Relaxed structures from a DFT study of interstitial Ti in Y2O3 (Ia-3)

They can include metastable forms and reference structures, such as a clean host or a free molecule. Learned potentials proposed many of the starting structures, and made any amorphous part.

A periodic cell (O48TiY32, charge -2, atomic moments summing to 1.9 μB), relaxed in r2SCAN:
81
Lattice="0 0 -10.6087 0 10.6087 0 10.6087 0 0" pbc="T T T"
Y 8.012 2.362 -10.529
Y 10.573 5.206 -10.521
O 6.699 3.931 -9.61
O 3.584 1.339 -9.464
O 1.521 6.651 -9.538
O 9.068 9.186 -9.472
Ti 1.29 1.286 -9.338
O 9.681 1.357 -9.256
O 1.146 3.564 -9.261
O 3.934 4.276 -9.18
O 6.41 6.811 -9.243
O 4.266 9.081 -9.203
O 1.372 9.706 -9.246
O 6.651 1.075 -9.088
O 9.278 6.393 -9.091
Y 5.264 2.658 -8.298
Y 0.067 8.004 -8.267
Y 2.316 5.256 -7.959
Y 7.665 5.258 -8.027
Y 8.301 10.607 -7.955
Y 3.086 10.402 -7.796
Y 10.368 2.848 -7.563
Y 5.376 7.907 -7.61
O 1.333 1.15 -7.089
O 3.918 6.306 -6.833
O 6.725 9.55 -6.807
O 4.275 1.431 -6.683
O 6.312 3.777 -6.695
O 1.011 6.724 -6.684
O 9.562 9.122 -6.701
O 9.133 4.403 -6.595
O 9.085 1.425 -6.353
O 1.418 3.934 -6.345
O 6.811 6.656 -6.346
O 4.002 9.13 -6.23
Y 2.651 2.319 -5.361
Y 0.082 10.584 -5.403
Y 5.309 5.302 -5.306
Y 2.6 7.657 -5.338
Y 7.984 8.297 -5.321
Y 5.385 10.603 -5.281
Y 7.91 3.009 -5.23
Y 0.002 5.341 -5.227
O 3.775 3.913 -4.308
O 6.805 1.369 -4.211
O 9.102 6.711 -4.211
O 1.516 9.277 -4.234
O 1.073 1.524 -3.965
O 4.267 6.806 -3.954
O 3.921 0.994 -3.931
O 9.559 3.814 -3.887
O 6.404 9.094 -3.91
O 9.26 9.639 -3.948
O 6.659 4.269 -3.801
O 1.375 6.406 -3.799
Y 10.553 8.029 -2.957
Y 5.244 2.577 -2.942
Y 3.006 5.367 -2.695
Y 2.364 0.086 -2.598
Y 8.302 5.296 -2.631
Y 7.659 10.553 -2.59
Y 0.003 2.662 -2.31
Y 5.298 7.981 -2.314
O 9.187 1.146 -1.549
O 4.396 4.01 -1.474
O 1.42 4.26 -1.518
O 6.711 6.402 -1.514
O 3.916 9.547 -1.498
O 9.643 6.672 -1.354
O 1.138 9.074 -1.424
O 6.402 1.518 -1.339
O 9.122 3.915 -1.06
O 3.81 6.723 -1.058
O 6.676 9.258 -0.984
O 1.345 1.354 -0.893
Y 10.328 10.34 -0.276
Y 2.832 3.048 -0.208
Y 8.026 7.655 -0.066
Y 5.215 0.092 -0.048
Y 5.332 5.385 -0.005
Y 2.659 8.304 -0.007

A periodic cell (O48TiY32, charge +3, atomic moments summing to 0.9 μB), relaxed in r2SCAN:
81
Lattice="0 0 -10.6087 0 10.6087 0 10.6087 0 0" pbc="T T T"
O 3.822 1.401 -9.587
O 6.771 3.951 -9.625
O 1.509 6.7 -9.548
O 8.941 9.22 -9.38
O 9.557 1.543 -9.25
O 4.209 9.115 -9.272
O 1.059 3.822 -9.221
O 6.523 6.992 -9.186
O 1.385 9.643 -9.168
O 6.667 1.117 -9.127
O 3.937 4.313 -9.138
O 9.165 6.595 -8.788
Y 5.259 2.675 -8.322
Y 0.255 8.022 -8.246
Y 3 0.05 -7.988
Y 8.285 0.253 -7.961
Y 7.641 5.07 -7.964
Ti 7.963 7.966 -7.962
Y 2.318 5.274 -7.937
Y 5.062 7.911 -7.679
Y 0.059 2.647 -7.603
O 6.76 9.338 -7.137
O 1.381 1.008 -6.787
O 9.26 4.206 -6.798
O 3.933 6.288 -6.758
O 4.258 1.501 -6.704
O 6.37 3.778 -6.675
O 1.109 6.817 -6.654
O 9.403 8.939 -6.739
O 6.984 6.712 -6.544
O 3.808 9.233 -6.377
O 9.156 1.372 -6.3
O 1.496 3.922 -6.339
Y 5.255 0.03 -5.309
Y 2.652 2.311 -5.306
Y 7.989 2.989 -5.259
Y 0.013 5.307 -5.299
Y 5.325 5.273 -5.291
Y 2.675 7.606 -5.25
Y 0.021 10.604 -5.274
Y 7.964 8.246 -5.118
O 6.779 1.373 -4.314
O 3.844 3.929 -4.284
O 1.5 9.224 -4.256
O 9.123 6.665 -4.2
O 6.312 9.143 -3.984
O 1.031 1.479 -3.934
O 9.586 3.826 -3.911
O 4.309 6.78 -3.938
O 3.931 1.028 -3.848
O 6.707 4.259 -3.804
O 1.397 6.343 -3.807
O 9.24 9.549 -3.799
Y 5.305 2.658 -3.009
Y 0.042 7.947 -2.98
Y 2.302 0.018 -2.654
Y 7.61 0.05 -2.688
Y 3.016 5.306 -2.663
Y 8.317 5.274 -2.629
Y 0.013 2.666 -2.308
Y 5.276 7.986 -2.337
O 9.22 1.065 -1.512
O 1.387 4.294 -1.47
O 6.687 6.384 -1.517
O 3.921 9.589 -1.51
O 6.34 1.498 -1.405
O 4.287 3.844 -1.383
O 1.009 9.152 -1.38
O 9.614 6.79 -1.333
O 3.818 6.708 -1.061
O 6.803 9.268 -1.116
O 1.475 1.394 -1.033
O 9.148 3.95 -1.003
Y 7.962 7.686 -0.198
Y 7.938 2.334 -0.057
Y 2.642 8.326 -0.067
Y 5.305 0.016 -0.018
Y 10.602 0.05 -0.026
Y 2.666 3.012 -0.011
Y 0.063 5.293 -0.007
Y 5.297 5.328 -0.043

A periodic cell (O48TiY32, charge +4), relaxed in HSE06:
81
Lattice="0 0 -10.6087 0 10.6087 0 10.6087 0 0" pbc="T T T"
O 3.848 1.386 -9.578
O 6.769 3.921 -9.587
O 1.473 6.724 -9.552
O 9.152 9.251 -9.435
O 6.704 1.106 -9.177
O 0.999 3.862 -9.243
O 9.18 6.264 -9.155
O 6.321 6.791 -9.225
O 4.263 9.125 -9.235
O 9.948 1.209 -9.065
O 3.892 4.257 -9.133
O 1.313 9.673 -8.983
Y 5.279 2.715 -8.32
Y 10.553 7.677 -8.325
Ti 0.175 0.003 -7.956
Y 3.237 0.001 -7.958
Y 8.009 -0.001 -7.958
Y 2.335 5.304 -7.957
Y 7.538 5.305 -7.957
Y 10.553 2.934 -7.591
Y 5.28 7.894 -7.595
O 1.316 0.939 -6.929
O 9.948 9.402 -6.851
O 9.179 4.346 -6.759
O 3.892 6.353 -6.783
O 4.263 1.483 -6.679
O 6.322 3.818 -6.691
O 0.999 6.749 -6.672
O 6.704 9.503 -6.737
O 9.156 1.358 -6.482
O 1.472 3.886 -6.363
O 6.769 6.688 -6.328
O 3.848 9.224 -6.337
Y 2.705 2.351 -5.276
Y 7.912 3.011 -5.303
Y 5.275 5.309 -5.293
Y 2.627 7.63 -5.297
Y 10.6 5.305 -5.234
Y 7.853 8.242 -5.2
Y 5.282 10.599 -5.243
Y 10.517 0.095 -5.005
O 6.802 1.362 -4.282
O 3.794 3.925 -4.266
O 9.105 6.688 -4.253
O 1.438 9.281 -4.239
O 1.085 1.551 -3.933
O 9.537 3.792 -3.93
O 4.233 6.801 -3.923
O 6.333 9.09 -3.903
O 3.933 1.056 -3.813
O 6.67 4.259 -3.826
O 1.37 6.36 -3.808
O 9.178 9.537 -3.792
Y 5.288 2.686 -3.004
Y 0.001 7.906 -2.993
Y 2.363 0 -2.653
Y 7.545 0 -2.653
Y 2.985 5.305 -2.653
Y 8.267 5.304 -2.653
Y 0.001 2.703 -2.313
Y 5.287 7.923 -2.303
O 9.178 1.07 -1.514
O 1.37 4.249 -1.498
O 6.67 6.35 -1.48
O 3.933 9.552 -1.493
O 6.333 1.518 -1.403
O 4.232 3.808 -1.384
O 9.537 6.817 -1.376
O 1.084 9.059 -1.372
O 1.439 1.328 -1.067
O 9.105 3.921 -1.053
O 3.794 6.684 -1.04
O 6.801 9.247 -1.024
Y 10.517 10.514 -0.299
Y 5.282 0.01 -0.062
Y 7.854 2.367 -0.105
Y 10.601 5.305 -0.072
Y 2.627 2.979 -0.009
Y 5.275 5.3 -0.014
Y 7.913 7.598 -0.004
Y 2.704 8.258 -0.032

A periodic cell (O48TiY32, charge +3, net moment 1 μB), relaxed in HSE06:
81
Lattice="0 0 -10.6087 0 10.6087 0 10.6087 0 0" pbc="T T T"
O 3.828 1.392 -9.582
O 6.789 3.971 -9.609
O 1.538 6.664 -9.557
O 8.93 9.17 -9.402
O 4.199 9.117 -9.255
O 9.548 1.5 -9.24
O 1.067 3.798 -9.221
O 3.95 4.295 -9.151
O 6.599 7.131 -9.156
O 1.368 9.606 -9.154
O 6.67 1.107 -9.126
O 9.212 6.531 -8.932
Y 5.273 2.671 -8.319
Y 0.249 7.942 -8.289
Y 2.988 0.044 -7.986
Y 8.252 0.187 -7.971
Y 7.681 5.105 -7.956
Ti 7.966 7.95 -7.963
Y 2.335 5.248 -7.94
Y 0.05 2.621 -7.608
Y 5.074 7.958 -7.638
O 6.721 9.37 -6.995
O 1.374 0.998 -6.776
O 9.263 4.185 -6.801
O 3.955 6.295 -6.773
O 9.333 8.77 -6.771
O 4.256 1.494 -6.706
O 6.384 3.792 -6.687
O 1.124 6.784 -6.672
O 7.002 6.731 -6.524
O 3.786 9.237 -6.369
O 9.143 1.321 -6.318
O 1.495 3.9 -6.344
Y 5.271 0.014 -5.317
Y 2.659 2.296 -5.306
Y 7.984 2.97 -5.275
Y 0.015 5.289 -5.306
Y 5.321 5.258 -5.295
Y 2.673 7.589 -5.261
Y 0.033 0.006 -5.25
Y 7.923 8.238 -5.068
O 6.779 1.368 -4.304
O 3.847 3.919 -4.282
O 1.497 9.21 -4.257
O 9.12 6.647 -4.199
O 1.035 1.456 -3.928
O 9.585 3.799 -3.921
O 4.309 6.771 -3.938
O 6.297 9.15 -3.94
O 3.929 1.024 -3.846
O 6.708 4.241 -3.82
O 1.401 6.332 -3.824
O 9.234 9.536 -3.814
Y 5.307 2.641 -3.017
Y 0.05 7.928 -2.998
Y 7.604 0.05 -2.674
Y 3.012 5.293 -2.667
Y 2.311 10.607 -2.651
Y 8.328 5.242 -2.644
Y 0.017 2.651 -2.302
Y 5.274 7.973 -2.32
O 9.224 1.051 -1.498
O 1.395 4.268 -1.472
O 6.698 6.365 -1.503
O 3.922 9.569 -1.493
O 6.347 1.493 -1.397
O 4.289 3.836 -1.389
O 9.635 6.751 -1.378
O 1.014 9.13 -1.38
O 3.826 6.691 -1.061
O 6.812 9.254 -1.119
O 1.476 1.373 -1.036
O 9.154 3.925 -1.014
Y 8.009 7.663 -0.25
Y 5.29 5.287 -0.068
Y 2.65 8.312 -0.057
Y 0.002 0.034 -0.023
Y 5.308 0.003 -0.011
Y 7.948 2.323 -0.043
Y 2.664 2.996 -0.012
Y 0.052 5.278 -0.001

A periodic cell (O48TiY32, charge +2, net moment 2 μB), relaxed in HSE06:
81
Lattice="0 0 -10.6087 0 10.6087 0 10.6087 0 0" pbc="T T T"
Y 0.038 5.288 -10.604
O 3.825 1.385 -9.581
O 6.772 3.927 -9.613
O 1.526 6.675 -9.559
O 8.986 9.195 -9.431
O 4.226 9.111 -9.251
O 9.563 1.511 -9.239
O 1.062 3.812 -9.222
O 6.499 6.93 -9.207
O 1.38 9.599 -9.154
O 6.677 1.082 -9.124
O 3.943 4.286 -9.141
O 9.21 6.483 -8.981
Y 5.275 2.654 -8.32
Y 0.191 7.966 -8.287
Y 2.994 0.027 -7.98
Y 7.642 5.115 -7.98
Ti 7.966 7.951 -7.964
Y 8.291 0.176 -7.948
Y 2.328 5.266 -7.947
Y 0.049 2.638 -7.605
Y 5.133 7.934 -7.639
O 6.722 9.418 -6.946
O 1.38 1.006 -6.786
O 9.255 4.211 -6.802
O 3.943 6.302 -6.772
O 4.261 1.481 -6.704
O 6.37 3.781 -6.687
O 1.097 6.79 -6.675
O 9.434 8.971 -6.719
O 6.948 6.705 -6.497
O 3.796 9.226 -6.369
O 9.159 1.364 -6.314
O 1.499 3.908 -6.345
Y 5.286 0.002 -5.324
Y 2.659 2.291 -5.309
Y 7.982 2.98 -5.28
Y 0.015 5.293 -5.305
Y 5.326 5.27 -5.303
Y 2.67 7.592 -5.273
Y 0.019 10.59 -5.281
Y 7.95 8.274 -5.131
O 6.79 1.365 -4.299
O 3.846 3.916 -4.279
O 1.497 9.209 -4.258
O 9.126 6.662 -4.224
O 1.041 1.462 -3.928
O 9.583 3.808 -3.921
O 4.302 6.774 -3.939
O 6.318 9.143 -3.941
O 3.931 1.025 -3.843
O 6.707 4.245 -3.824
O 1.4 6.333 -3.821
O 9.24 9.546 -3.794
Y 5.311 2.642 -3.014
Y 0.04 7.934 -2.994
Y 7.608 0.032 -2.667
Y 3.016 5.295 -2.662
Y 8.324 5.261 -2.651
Y 2.307 10.605 -2.656
Y 0.012 2.649 -2.304
Y 5.284 7.968 -2.325
O 9.225 1.046 -1.494
O 1.392 4.267 -1.475
O 6.69 6.355 -1.524
O 3.923 9.568 -1.497
O 6.349 1.484 -1.396
O 4.282 3.83 -1.389
O 9.615 6.758 -1.377
O 1.021 9.127 -1.378
O 3.826 6.692 -1.061
O 6.806 9.239 -1.094
O 1.478 1.377 -1.039
O 9.142 3.927 -1.02
Y 7.982 7.625 -0.188
Y 10.607 0.024 -0.015
Y 7.951 2.312 -0.036
Y 2.664 3.001 -0.009
Y 5.304 5.312 -0.036
Y 2.653 8.309 -0.045
Y 5.308 10.608 -0.012

A periodic cell (O48TiY32, charge +1, net moment 3 μB), relaxed in HSE06:
81
Lattice="0 0 -10.6087 0 10.6087 0 10.6087 0 0" pbc="T T T"
Y 0.015 5.3 -10.602
O 3.824 1.381 -9.578
O 6.781 3.91 -9.6
O 1.524 6.674 -9.566
O 9.091 9.197 -9.475
O 4.236 9.113 -9.25
O 9.57 1.509 -9.24
O 1.059 3.813 -9.228
O 6.455 6.825 -9.21
O 6.678 1.072 -9.126
O 3.938 4.273 -9.133
O 9.213 6.439 -9.088
O 1.396 9.586 -9.147
Y 5.286 2.648 -8.318
Y 0.146 7.954 -8.294
Y 3 0.016 -7.975
Y 8.297 0.133 -7.96
Y 7.635 5.16 -7.967
Y 2.323 5.277 -7.952
Ti 7.966 7.95 -7.963
Y 0.038 2.644 -7.608
Y 5.178 7.946 -7.633
O 1.385 1.019 -6.794
O 9.254 4.221 -6.8
O 3.927 6.315 -6.78
O 6.719 9.463 -6.839
O 4.264 1.479 -6.699
O 6.363 3.783 -6.686
O 1.086 6.788 -6.676
O 9.477 9.077 -6.717
O 6.842 6.703 -6.452
O 3.8 9.227 -6.361
O 9.151 1.381 -6.327
O 1.5 3.912 -6.348
Y 2.661 2.292 -5.306
Y 7.978 2.985 -5.29
Y 0.005 5.303 -5.314
Y 5.327 5.292 -5.314
Y 2.663 7.594 -5.285
Y 0.008 10.588 -5.303
Y 5.308 10.601 -5.325
Y 7.962 8.282 -5.174
O 6.797 1.37 -4.285
O 3.838 3.917 -4.277
O 1.497 9.214 -4.261
O 9.127 6.663 -4.234
O 1.044 1.47 -3.93
O 9.581 3.807 -3.924
O 4.288 6.782 -3.935
O 6.331 9.135 -3.924
O 3.933 1.028 -3.835
O 6.701 4.248 -3.825
O 1.397 6.337 -3.82
O 9.242 9.554 -3.796
Y 5.308 2.644 -3.013
Y 0.03 7.94 -2.999
Y 2.307 0 -2.658
Y 7.61 0.021 -2.66
Y 3.015 5.292 -2.661
Y 8.322 5.271 -2.658
Y 0.015 2.647 -2.304
Y 5.294 7.962 -2.319
O 9.23 1.044 -1.493
O 1.39 4.264 -1.483
O 6.69 6.347 -1.522
O 3.926 9.565 -1.498
O 6.351 1.486 -1.393
O 4.279 3.822 -1.387
O 9.602 6.766 -1.395
O 1.035 9.118 -1.382
O 3.826 6.686 -1.058
O 6.804 9.238 -1.084
O 1.486 1.375 -1.041
O 9.134 3.923 -1.033
Y 7.97 7.619 -0.144
Y 10.605 0.001 -0.005
Y 7.956 2.307 -0.027
Y 2.662 3 -0.012
Y 5.315 5.313 -0.014
Y 2.66 8.307 -0.033
Y 5.318 10.598 -0.003

A periodic cell (O48TiY32, net moment 2 μB), relaxed in HSE06:
81
Lattice="0 0 -10.6087 0 10.6087 0 10.6087 0 0" pbc="T T T"
Y 5.312 5.318 -10.604
Y 10.607 5.317 -10.586
Y 5.316 10.595 -10.593
Y 10.588 10.603 -10.592
O 3.814 1.388 -9.572
O 6.768 3.902 -9.602
O 1.527 6.668 -9.567
O 9.093 9.206 -9.486
O 9.565 1.518 -9.239
O 1.045 3.817 -9.22
O 6.427 6.795 -9.215
O 4.218 9.13 -9.247
O 6.667 1.08 -9.121
O 3.926 4.271 -9.127
O 9.204 6.428 -9.11
O 1.387 9.599 -9.138
Y 5.285 2.657 -8.314
Y 0.095 7.946 -8.281
Y 2.988 0.018 -7.966
Y 7.63 5.202 -7.969
Ti 7.956 7.955 -7.956
Y 8.283 0.1 -7.942
Y 2.315 5.284 -7.946
Y 0.018 2.645 -7.598
Y 5.208 7.965 -7.631
O 1.377 1.032 -6.785
O 9.245 4.222 -6.791
O 3.917 6.311 -6.774
O 6.708 9.483 -6.802
O 4.259 1.485 -6.692
O 6.348 3.784 -6.673
O 1.085 6.781 -6.665
O 9.486 9.116 -6.697
O 6.819 6.705 -6.425
O 9.144 1.401 -6.309
O 1.489 3.914 -6.34
O 3.777 9.243 -6.345
Y 2.655 2.294 -5.3
Y 7.966 2.994 -5.285
Y 5.324 5.307 -5.32
Y 10.596 5.316 -5.319
Y 2.661 7.599 -5.288
Y 5.305 10.594 -5.326
Y 10.6 10.593 -5.308
Y 7.959 8.293 -5.189
O 6.788 1.378 -4.273
O 3.826 3.922 -4.267
O 1.49 9.22 -4.253
O 9.121 6.672 -4.217
O 1.04 1.48 -3.92
O 9.571 3.817 -3.916
O 4.274 6.787 -3.927
O 6.321 9.136 -3.911
O 3.924 1.038 -3.822
O 6.693 4.26 -3.814
O 1.388 6.34 -3.815
O 9.238 9.558 -3.784
Y 5.302 2.652 -3.009
Y 0.027 7.945 -2.991
Y 2.296 0.003 -2.651
Y 7.599 0.023 -2.658
Y 3.008 5.299 -2.652
Y 8.314 5.279 -2.645
Y 0.001 2.65 -2.294
Y 5.277 7.965 -2.312
O 9.22 1.042 -1.489
O 1.379 4.264 -1.481
O 6.674 6.353 -1.52
O 3.916 9.57 -1.488
O 6.341 1.485 -1.387
O 4.264 3.822 -1.383
O 9.591 6.775 -1.392
O 1.029 9.124 -1.376
O 3.814 6.691 -1.05
O 6.791 9.239 -1.086
O 1.477 1.38 -1.036
O 9.125 3.924 -1.03
Y 7.953 7.617 -0.114
Y 7.947 2.308 -0.018
Y 2.649 3.008 -0.004
Y 2.643 8.312 -0.015

A periodic cell (O48TiY32, charge -2, net moment 2 μB), relaxed in HSE06:
81
Lattice="0 0 -10.6087 0 10.6087 0 10.6087 0 0" pbc="T T T"
Y 5.314 5.245 -10.602
Y 0.001 5.326 -10.596
Y 2.685 8.281 -10.605
Y 0.158 0.108 -10.48
Y 2.564 2.875 -10.46
Y 7.93 7.675 -10.525
Y 5.449 10.507 -10.499
O 4.022 1.354 -9.655
O 1.514 6.677 -9.57
O 9.294 9.218 -9.61
O 6.857 3.876 -9.462
O 9.422 1.514 -9.187
O 0.989 3.968 -9.2
O 6.302 6.7 -9.217
O 4.219 9.107 -9.221
O 3.91 4.261 -9.124
O 9.229 6.391 -9.097
O 1.435 9.45 -9.097
O 6.768 1.173 -9.038
Y 5.207 2.64 -8.292
Y 0.057 7.94 -8.305
Y 2.924 0.112 -8.066
Y 2.321 5.303 -7.954
Y 8.25 10.379 -8.03
Ti 8.012 2.635 -7.923
Y 7.629 5.417 -7.933
Y 0.294 2.481 -7.728
Y 5.345 8.033 -7.641
O 9.198 4.187 -6.791
O 3.958 6.32 -6.783
O 4.266 1.483 -6.67
O 6.459 3.777 -6.686
O 1.073 6.756 -6.669
O 9.562 9.055 -6.671
O 6.706 9.559 -6.671
O 1.439 0.895 -6.601
O 9.119 1.38 -6.424
O 1.531 3.876 -6.335
O 6.796 6.694 -6.304
O 3.853 9.202 -6.307
Y 2.668 2.255 -5.271
Y 0.014 5.248 -5.332
Y 5.319 5.282 -5.304
Y 2.689 7.592 -5.306
Y 7.963 8.284 -5.26
Y 5.308 10.594 -5.306
Y 10.589 10.592 -5.288
Y 7.997 2.972 -5.168
O 9.15 6.657 -4.258
O 6.825 1.359 -4.206
O 3.847 3.893 -4.244
O 1.492 9.191 -4.247
O 1.032 1.468 -3.911
O 9.607 3.821 -3.892
O 4.29 6.75 -3.914
O 6.36 9.1 -3.901
O 3.944 1.027 -3.795
O 6.702 4.248 -3.772
O 1.401 6.303 -3.805
O 9.245 9.522 -3.787
Y 5.305 2.615 -2.953
Y 0.037 7.94 -2.97
Y 3.022 5.25 -2.613
Y 8.328 5.339 -2.624
Y 2.341 10.568 -2.641
Y 7.651 10.576 -2.635
Y 0.059 2.648 -2.302
Y 5.331 7.929 -2.296
O 9.287 1.065 -1.492
O 1.389 4.252 -1.452
O 6.703 6.329 -1.456
O 3.986 9.522 -1.475
O 6.393 1.433 -1.375
O 4.308 3.779 -1.374
O 9.565 6.818 -1.369
O 1.105 9.12 -1.367
O 1.557 1.378 -1.154
O 9.126 3.944 -1.07
O 6.856 9.19 -1.118
O 3.845 6.639 -1.037
Y 7.986 2.308 -0.117

A periodic cell (O48TiY32, charge -3, net moment 3 μB), relaxed in HSE06:
81
Lattice="0 0 -10.6087 0 10.6087 0 10.6087 0 0" pbc="T T T"
Y 0.052 0.014 -10.6
Y 5.309 0.013 -10.597
Y 7.967 2.295 -10.545
Y 2.667 2.97 -10.504
O 9.141 9.221 -9.555
O 3.81 1.378 -9.506
O 6.805 3.917 -9.534
O 1.533 6.664 -9.477
O 9.586 1.485 -9.212
O 1.052 3.825 -9.232
O 3.956 4.308 -9.195
O 6.383 6.772 -9.231
O 4.293 9.101 -9.229
O 6.691 1.045 -9.088
O 9.268 6.341 -9.135
O 1.394 9.529 -9.126
Y 0.027 7.936 -8.275
Y 5.261 2.694 -8.206
Y 3.017 10.548 -7.962
Y 2.371 5.259 -7.878
Y 7.645 5.286 -7.941
Y 8.303 10.584 -7.944
Y 10.6 2.664 -7.621
Y 5.329 7.938 -7.616
O 1.39 1.063 -6.829
O 9.238 4.253 -6.791
O 3.946 6.397 -6.782
O 6.692 9.52 -6.772
O 4.34 1.314 -6.702
O 6.45 3.762 -6.668
O 1.07 6.805 -6.678
O 9.571 9.136 -6.667
O 9.111 1.384 -6.423
O 3.814 9.182 -6.421
O 1.397 3.925 -6.346
O 6.802 6.636 -6.347
Y 2.765 2.376 -5.533
Y 5.225 5.182 -5.352
Y 0.012 5.328 -5.319
Y 7.99 8.277 -5.3
Y 10.552 0.099 -5.196
Y 8.026 2.927 -5.235
Y 2.721 7.66 -5.24
Y 5.226 10.495 -5.21
O 6.706 1.339 -4.286
O 9.137 6.684 -4.256
O 1.378 9.222 -4.331
O 3.712 3.88 -4.1
O 1.216 1.562 -3.906
O 9.58 3.918 -3.924
O 1.408 6.347 -3.906
O 4.328 6.686 -3.915
O 6.462 9.091 -3.911
O 3.898 1.179 -3.819
O 6.698 4.237 -3.82
O 9.248 9.488 -3.779
Y 5.413 2.635 -2.973
Y 0.065 7.897 -2.963
Y 7.7 0.038 -2.704
Y 8.298 5.327 -2.668
Y 2.416 10.412 -2.742
Ti 2.651 2.625 -2.65
Y 2.948 5.511 -2.551
Y 10.399 2.543 -2.377
Y 5.288 8.024 -2.348
O 1.408 4.084 -1.59
O 6.703 6.354 -1.509
O 6.403 1.519 -1.355
O 4.179 3.83 -1.404
O 9.506 6.798 -1.385
O 1.028 9.186 -1.391
O 3.935 9.577 -1.381
O 9.198 0.97 -1.339
O 1.489 1.402 -1.124
O 9.099 3.917 -1.059
O 3.965 6.734 -0.975
O 6.803 9.249 -1.035
Y 0.117 5.36 -0.099
Y 5.351 5.294 -0.028
Y 7.96 7.617 -0.005
Y 2.614 8.236 -0.043

A periodic cell (O48TiY32, charge -4, net moment 4 μB), relaxed in HSE06:
81
Lattice="0 0 -10.6087 0 10.6087 0 10.6087 0 0" pbc="T T T"
Y 8.009 2.392 -10.558
Y 5.291 5.342 -10.581
Y 10.503 5.247 -10.507
Y 5.383 10.514 -10.487
O 6.64 3.89 -9.646
O 3.796 1.358 -9.535
O 1.524 6.672 -9.541
O 9.222 9.158 -9.419
O 9.583 1.372 -9.276
O 1.402 9.639 -9.292
O 1.113 3.782 -9.219
O 6.429 6.7 -9.178
O 4.126 9.076 -9.214
O 6.673 1.179 -9.061
O 3.896 4.262 -9.123
O 9.223 6.481 -9.024
Y 5.239 2.659 -8.3
Y 0.244 8.058 -8.226
Y 7.689 5.077 -8.067
Y 8.228 0.032 -8.025
Ti 7.974 7.928 -7.965
Y 2.32 5.281 -7.935
Y 2.894 10.551 -7.908
Y 10.521 2.688 -7.68
Y 5.268 8.021 -7.673
O 1.357 1.135 -6.838
O 3.939 6.35 -6.8
O 4.227 1.496 -6.673
O 6.363 3.789 -6.679
O 9.237 4.257 -6.68
O 1.053 6.682 -6.67
O 9.422 8.995 -6.712
O 6.733 9.483 -6.683
O 6.901 6.696 -6.498
O 9.105 1.37 -6.372
O 1.487 3.916 -6.345
O 3.906 9.259 -6.302
Y 2.591 7.67 -5.363
Y 0.035 10.51 -5.436
Y 5.342 0.036 -5.302
Y 2.638 2.325 -5.312
Y 7.972 2.976 -5.279
Y 0.016 5.304 -5.272
Y 5.406 5.42 -5.26
Y 7.857 8.243 -5.086
O 3.833 3.947 -4.259
O 6.813 1.394 -4.237
O 9.216 6.695 -4.245
O 1.485 9.239 -4.212
O 1.047 1.486 -3.963
O 4.17 6.822 -3.951
O 9.56 3.821 -3.916
O 6.275 9.256 -3.872
O 9.226 9.613 -3.91
O 3.933 1.07 -3.817
O 6.687 4.194 -3.795
O 1.377 6.361 -3.796
Y 5.32 2.635 -2.963
Y 10.545 8.016 -2.936
Y 2.331 0.004 -2.657
Y 2.974 5.313 -2.67
Y 8.261 5.375 -2.688
Y 7.655 10.586 -2.579
Y 5.341 7.909 -2.378
Y -0.001 2.674 -2.326
O 9.227 1.16 -1.517
O 1.368 4.255 -1.464
O 3.934 9.561 -1.488
O 4.245 3.814 -1.379
O 6.681 6.327 -1.406
O 9.621 6.694 -1.364
O 1.123 9.106 -1.429
O 6.364 1.475 -1.333
O 1.48 1.373 -1.089
O 9.088 3.945 -1.113
O 3.812 6.675 -1.081
O 6.695 9.217 -1.114
Y 7.986 7.756 -0.129
Y 2.654 8.307 -0.061
Y 10.518 10.509 -0.111
Y 2.648 2.964 -0.011

A periodic cell (O48TiY32, charge -2, net moment 4 μB), relaxed in HSE06:
81
Lattice="0 0 -10.6087 0 10.6087 0 10.6087 0 0" pbc="T T T"
Y 5.316 5.244 -10.602
Y 0 5.325 -10.596
Y 2.685 8.279 -10.604
Y 0.159 0.11 -10.48
Y 2.564 2.875 -10.459
Y 7.93 7.674 -10.523
Y 5.441 10.509 -10.506
O 4.021 1.354 -9.652
O 1.513 6.675 -9.572
O 9.296 9.219 -9.615
O 6.86 3.874 -9.458
O 9.421 1.52 -9.187
O 0.992 3.966 -9.201
O 6.297 6.697 -9.216
O 4.222 9.107 -9.221
O 3.911 4.258 -9.121
O 9.228 6.39 -9.096
O 1.437 9.448 -9.096
O 6.768 1.169 -9.04
Y 5.206 2.641 -8.29
Y 0.057 7.942 -8.305
Y 2.926 0.111 -8.065
Y 2.321 5.302 -7.954
Y 8.242 10.377 -8.034
Ti 8.015 2.635 -7.921
Y 7.628 5.419 -7.929
Y 0.297 2.478 -7.731
Y 5.345 8.032 -7.639
O 9.199 4.189 -6.792
O 3.958 6.32 -6.782
O 4.263 1.487 -6.668
O 6.461 3.777 -6.685
O 1.072 6.757 -6.67
O 9.562 9.055 -6.673
O 6.703 9.564 -6.669
O 1.441 0.895 -6.602
O 9.125 1.382 -6.424
O 1.536 3.877 -6.338
O 6.794 6.696 -6.301
O 3.853 9.202 -6.304
Y 2.667 2.256 -5.271
Y 0.013 5.249 -5.334
Y 5.318 5.28 -5.304
Y 2.689 7.592 -5.306
Y 7.963 8.287 -5.261
Y 5.306 10.593 -5.303
Y 10.588 10.593 -5.29
Y 7.998 2.971 -5.167
O 9.15 6.659 -4.26
O 6.825 1.359 -4.206
O 3.845 3.894 -4.242
O 1.492 9.19 -4.249
O 1.032 1.468 -3.912
O 9.609 3.822 -3.893
O 4.29 6.75 -3.913
O 6.36 9.1 -3.899
O 3.943 1.027 -3.794
O 6.702 4.247 -3.772
O 1.401 6.302 -3.805
O 9.245 9.523 -3.787
Y 5.304 2.615 -2.954
Y 0.038 7.94 -2.97
Y 3.021 5.25 -2.613
Y 8.328 5.34 -2.625
Y 2.34 10.567 -2.642
Y 7.651 10.575 -2.635
Y 0.06 2.649 -2.304
Y 5.331 7.927 -2.296
O 9.286 1.068 -1.495
O 1.389 4.253 -1.451
O 6.704 6.328 -1.455
O 3.986 9.523 -1.475
O 6.389 1.432 -1.376
O 4.308 3.779 -1.372
O 9.565 6.818 -1.369
O 1.108 9.118 -1.368
O 1.559 1.379 -1.157
O 9.126 3.944 -1.07
O 6.854 9.189 -1.115
O 3.846 6.638 -1.035
Y 7.985 2.308 -0.119
